Relaxed structures: Si3As4

In Si3As4, a fraction x of the Si atoms was replaced by Ge. Every composition used one cell of 7 atoms with 3 of these sites, and the atoms and the lattice relaxed.

Si3As4 (P-43m), relaxed in PBE (VASP):
{"group": "P-43m", "cell": {"a": 5.369}, "sites": [["As", "4e", 0.2787, 0.2787, 0.7213], ["Si", "3d", 0, 0, 0.5]]}

Ge3As4 (P-43m), relaxed in PBE (VASP):
{"group": "P-43m", "cell": {"a": 5.521}, "sites": [["As", "4e", 0.2817, 0.2817, 0.7183], ["Ge", "3d", 0, 0, 0.5]]}
